Relaxed structures: Na3AlP2

The amount of Te in Na3AlP2 was varied, by putting it in place of one P atom in cells of 48, 24 and 12 atoms. In each cell the atoms and the lattice relaxed.

Na3AlP2 (Ibam), relaxed in r2SCAN (VASP):
{"group": "Ibam", "cell": {"a": 6.743, "b": 13.166, "c": 5.988}, "sites": [["Al", "4a", 0, 0, 0.25], ["Na", "4b", 0, 0.5, 0.25], ["Na", "8j", 0.1893, 0.1901, 0.5], ["P", "8j", 0.1978, 0.1014, 0]]}

Na3AlP2 (Ibam), relaxed in PBEsol (VASP):
{"group": "Ibam", "cell": {"a": 6.711, "b": 13.187, "c": 5.993}, "sites": [["Al", "4a", 0, 0, 0.25], ["Na", "4b", 0, 0.5, 0.25], ["Na", "8j", 0.191, 0.1905, 0.5], ["P", "8j", 0.1982, 0.102, 0]]}

Na3AlP2 (Ibam), relaxed in PBE (GPAW):
{"group": "Ibam", "cell": {"a": 6.831, "b": 13.254, "c": 6.066}, "sites": [["Al", "4a", 0, 0, 0.25], ["Na", "4b", 0, 0.5, 0.25], ["Na", "8j", 0.1819, 0.1929, 0.5], ["P", "8j", 0.1973, 0.101, 0]]}

Na3AlP2 (Ibam), relaxed in r2SCAN+D3(BJ) (GPAW):
{"group": "Ibam", "cell": {"a": 6.628, "b": 13.169, "c": 5.956}, "sites": [["Al", "4a", 0, 0, 0.25], ["Na", "4b", 0, 0.5, 0.25], ["Na", "8j", 0.1994, 0.1884, 0.5], ["P", "8j", 0.1992, 0.1029, 0]]}

Te substituting for P in Na3AlP2 (Ibam), 6.25% Te, spin-polarized, relaxed in r2SCAN (VASP):
48
Lattice="-6.8313 0.0081 6.0378 -6.8313 0.0081 -6.0378 0.0159 -13.2639 6.0378" pbc="T T T"
Na -8.25 -2.486 -3.019
Te -5.292 -1.522 -3.019
Na -6.829 -6.644 -1.494
Na -10.297 0.005 -1.511
Na -8.008 -10.606 -0.12
P -8.877 -7.958 -0.012
P -4.734 -5.332 0.004
Na -9.008 -4.083 0.042
Na -2.177 -4.091 -0.042
P -8.178 -1.325 0.022
P -1.347 -1.334 -0.022
Na -5.599 -2.607 0.11
Al -6.931 -13.152 1.381
Na -6.807 -6.652 1.516
Al -10.196 -6.643 1.5
Al -3.387 -6.63 1.514
Al -6.817 0.009 1.531
Na -3.465 -0.003 1.511
P -8.165 -11.954 3.019
Na -5.625 -10.667 3.019
Na -8.994 -9.195 3.019
Na -2.147 -9.151 3.019
P -4.724 -7.966 3.019
P -11.562 -7.923 3.019
P -8.87 -5.31 3.019
P -2.055 -5.289 3.019
Na -11.604 -4.428 3.019
Na -4.715 -4.161 3.019
Na -8.204 -2.509 3.019
P -5.51 -1.362 3.019
Na -6.807 -6.652 4.522
Al -10.196 -6.643 4.538
Al -3.387 -6.63 4.524
Al -6.817 0.009 4.507
Na -3.299 -13.086 4.593
Al -6.931 -13.152 4.657
Na -5.599 -2.607 5.928
P -12.313 -11.884 6.029
P -5.482 -11.892 6.046
Na -4.635 -9.148 6.013
P -8.877 -7.958 6.049
P -4.734 -5.332 6.033
Na -11.467 -9.14 6.062
Na -8.008 -10.606 6.158
Na -10.13 -13.078 7.482
Na -6.829 -6.644 7.532
P -8.101 -11.874 9.057
Na -5.536 -10.662 9.057

Te substituting for P in Na3AlP2 (Ibam), 6.25% Te, spin-polarized, relaxed in PBEsol (VASP):
48
Lattice="-6.8017 0.0077 6.0423 -6.8017 0.0077 -6.0423 0.0151 -13.2603 6.0423" pbc="T T T"
Na -8.231 -2.494 -3.021
Te -5.277 -1.521 -3.021
Na -6.803 -6.652 -1.497
Na -10.239 0.005 -1.514
Na -7.99 -10.609 -0.111
P -8.842 -7.964 -0.013
P -4.722 -5.321 0.001
Na -8.961 -4.076 0.032
Na -2.159 -4.084 -0.032
P -8.14 -1.336 0.018
P -1.338 -1.343 -0.018
Na -5.56 -2.603 0.109
Al -6.893 -13.153 1.393
Al -10.154 -6.639 1.501
Na -6.784 -6.647 1.514
Al -3.378 -6.627 1.514
Al -6.781 0.007 1.53
Na -3.437 -0.003 1.514
P -8.129 -11.934 3.021
Na -5.583 -10.652 3.021
Na -8.954 -9.194 3.021
Na -2.136 -9.149 3.021
P -4.715 -7.964 3.021
P -11.52 -7.929 3.021
P -8.833 -5.299 3.021
P -2.044 -5.282 3.021
Na -11.573 -4.43 3.021
Na -4.694 -4.146 3.021
Na -8.182 -2.508 3.021
P -5.478 -1.371 3.021
Al -10.154 -6.639 4.541
Na -6.784 -6.647 4.529
Al -3.378 -6.627 4.528
Al -6.781 0.007 4.513
Al -6.893 -13.153 4.649
Na -3.278 -13.087 4.598
Na -5.56 -2.603 5.933
P -12.252 -11.878 6.037
P -5.45 -11.886 6.048
Na -4.632 -9.148 6.029
P -4.722 -5.321 6.041
Na -11.434 -9.14 6.056
P -8.842 -7.964 6.055
Na -7.99 -10.609 6.153
Na -10.08 -13.079 7.487
Na -6.803 -6.652 7.54
P -8.064 -11.867 9.064
Na -5.493 -10.662 9.064

Te substituting for P in Na3AlP2 (Ibam), 12.5% Te, relaxed in r2SCAN (VASP):
24
Lattice="-3.4547 6.6874 -3.0278 -3.4141 -6.7019 -3.1051 -6.8199 0.0559 6.0781" pbc="T T T"
Al -6.921 0.083 -4.716
Na -4.735 -4.403 -3.278
Te -5.319 -1.543 -3.083
P -8.173 1.275 -3.073
Na -5.682 2.655 -3.06
P -4.787 5.381 -3.025
Na -10.29 -0.03 -1.565
Na -3.344 0.088 -1.495
Al -6.948 0.126 -1.404
Na -9.004 -4.051 -0.022
P -8.161 -1.31 0.014
P -5.491 1.393 -0.027
Na -4.848 4.213 -0.002
Na -5.614 -2.646 0.082
Na -8.082 2.647 0.128
Na -10.15 0.21 1.411
Al -6.796 0.033 1.518
Na -3.447 0.024 1.532
P -8.877 -5.315 2.935
Na -8.165 -2.501 2.957
P -5.489 -1.344 3.011
P -8.115 1.379 3.027
Na -9.051 4.125 2.96
Al -6.777 0.01 4.517

Te substituting for P in Na3AlP2 (Ibam), 12.5% Te, relaxed in PBEsol (VASP):
24
Lattice="-3.4381 6.6815 -3.0308 -3.4059 -6.6978 -3.103 -6.7919 0.0494 6.0752" pbc="T T T"
Al -6.898 0.075 -4.715
Na -4.737 -4.388 -3.247
Te -5.307 -1.529 -3.085
P -8.152 1.282 -3.079
Na -5.638 2.628 -3.065
P -4.769 5.358 -3.03
Na -10.251 -0.041 -1.57
Na -3.33 0.097 -1.492
Al -6.92 0.111 -1.42
Na -8.949 -4.061 -0.013
P -8.136 -1.322 0.012
P -5.467 1.39 -0.036
Na -4.844 4.201 -0.012
Na -5.586 -2.647 0.096
Na -8.046 2.643 0.109
Na -10.109 0.223 1.408
Al -6.772 0.028 1.513
Na -3.44 0.017 1.525
P -8.847 -5.31 2.933
Na -8.989 4.115 2.942
Na -8.145 -2.506 2.98
P -5.465 -1.356 3.005
P -8.082 1.384 3.027
Al -6.752 0.004 4.515

Te substituting for P in Na3AlP2 (Ibam), 25% Te, relaxed in r2SCAN (VASP):
12
Lattice="0 0 6.2085 6.9014 -0.072 0 3.3798 6.8049 -3.1043" pbc="T T T"
P 1.363 1.375 0
Na 5.606 2.398 0
Na 8.828 4.218 0
Te 4.92 5.238 0
Al 6.845 0.012 1.439
Na 3.521 0.086 1.494
P 5.628 1.213 3.104
Na 8.1 2.605 3.104
Na 4.597 4.005 3.104
P 8.956 5.395 3.104
Na 3.521 0.086 4.715
Al 6.845 0.012 4.77

Te substituting for P in Na3AlP2 (Ibam), 25% Te, relaxed in PBEsol (VASP):
12
Lattice="0 0 6.1995 6.8838 -0.056 0 3.387 6.8119 -3.0997" pbc="T T T"
P 1.364 1.383 0
Na 5.573 2.391 0
Na 8.792 4.219 0
Te 4.922 5.247 0
Al 6.844 0.022 1.446
Na 3.516 0.108 1.497
P 5.621 1.24 3.1
Na 8.086 2.646 3.1
Na 4.588 3.998 3.1
P 8.952 5.415 3.1
Na 3.516 0.108 4.703
Al 6.844 0.022 4.754

Te substituting for P in Na3AlP2 (Ibam), 25% Te, relaxed in PBE (GPAW):
12
Lattice="0 0 6.3012 7.0073 -0.0714 0 3.4328 6.8559 -3.1506" pbc="T T T"
P 1.379 1.372 0
Na 5.725 2.424 0
Na 8.998 4.193 0
Te 4.983 5.287 0
Al 6.964 0.011 1.467
Na 3.583 0.108 1.522
P 5.734 1.218 3.151
Na 8.176 2.682 3.151
Na 4.599 3.98 3.151
P 9.102 5.46 3.151
Al 6.964 0.011 4.834
Na 3.583 0.108 4.779

Te substituting for P in Na3AlP2 (Ibam), 25% Te, relaxed in r2SCAN+D3(BJ) (GPAW):
12
Lattice="0 0 6.1611 6.7966 -0.0642 0 3.3361 6.7916 -3.0805" pbc="T T T"
P 1.367 1.398 0
Na 5.457 2.353 0
Na 8.631 4.235 0
Te 4.871 5.202 0
Al 6.76 0.019 1.434
Na 3.466 0.093 1.485
P 5.541 1.238 3.081
Na 8.013 2.617 3.081
Na 4.561 4.001 3.081
P 8.824 5.386 3.081
Al 6.76 0.019 4.727
Na 3.466 0.093 4.676
